Relaxed structures: CaNiH3

In CaNiH3, a fraction x of the Ca atoms was replaced by Mg. Every composition used one cell of 15 atoms with 3 of these sites, and the atoms and the lattice relaxed.

CaNiH3 (Pm-3m), relaxed in PBEsol (VASP):
{"group": "Pm-3m", "cell": {"a": 3.48}, "sites": [["Ca", "1b", 0.5, 0.5, 0.5], ["H", "3d", 0, 0, 0.5], ["Ni", "1a", 0, 0, 0]]}

CaNiH3 (started in Pm-3m), relaxed in SCAN (VASP):
{"group": "R-3m", "cell": {"a": 4.943, "c": 6.055}, "sites": [["Ca", "3b", 0, 0, 0.5], ["H", "9d", 0, 0.5, 0.5], ["Ni", "3a", 0, 0, 0]]}

CaNiH3 (Pm-3m), relaxed in revPBE (SIESTA):
{"group": "Pm-3m", "cell": {"a": 3.554}, "sites": [["Ca", "1b", 0.5, 0.5, 0.5], ["H", "3d", 0, 0, 0.5], ["Ni", "1a", 0, 0, 0]]}

Ca2MgNi3H9 (P-3m1), relaxed in SCAN (VASP):
{"group": "P-3m1", "cell": {"a": 4.837, "c": 5.979}, "sites": [["Ca", "2d", "1/3", "2/3", 0.1717], ["H", "3f", 0, 0.5, 0.5], ["H", "6i", 0.1662, 0.3325, 0.8328], ["Mg", "1b", 0, 0, 0.5], ["Ni", "1a", 0, 0, 0], ["Ni", "2d", "1/3", "2/3", 0.658]]}

Ca2MgNi3H9 (P-3m1), relaxed in revPBE (SIESTA):
{"group": "P-3m1", "cell": {"a": 4.928, "c": 6.09}, "sites": [["Ca", "2d", "1/3", "2/3", 0.1713], ["H", "3f", 0, 0.5, 0.5], ["H", "6i", 0.1667, 0.3333, 0.8342], ["Mg", "1b", 0, 0, 0.5], ["Ni", "1a", 0, 0, 0], ["Ni", "2d", "1/3", "2/3", 0.6586]]}

CaMg2Ni3H9 (P-3m1), relaxed in revPBE (SIESTA):
{"group": "P-3m1", "cell": {"a": 4.837, "c": 5.992}, "sites": [["Ca", "1a", 0, 0, 0], ["H", "3e", 0, 0.5, 0], ["H", "6i", 0.1662, 0.3323, 0.334], ["Mg", "2d", "1/3", "2/3", 0.6625], ["Ni", "1b", 0, 0, 0.5], ["Ni", "2d", "1/3", "2/3", 0.1784]]}

MgNiH3 (Pm-3m), relaxed in PBEsol (VASP):
{"group": "Pm-3m", "cell": {"a": 3.311}, "sites": [["H", "3d", 0, 0, 0.5], ["Mg", "1b", 0.5, 0.5, 0.5], ["Ni", "1a", 0, 0, 0]]}

MgNiH3 (started in Pm-3m), relaxed in SCAN (VASP):
{"group": "R-3m", "cell": {"a": 4.665, "c": 5.707}, "sites": [["H", "9d", 0, 0.5, 0.5], ["Mg", "3b", 0, 0, 0.5], ["Ni", "3a", 0, 0, 0]]}

MgNiH3 (Pm-3m), relaxed in revPBE (SIESTA):
{"group": "Pm-3m", "cell": {"a": 3.368}, "sites": [["H", "3d", 0, 0, 0.5], ["Mg", "1b", 0.5, 0.5, 0.5], ["Ni", "1a", 0, 0, 0]]}
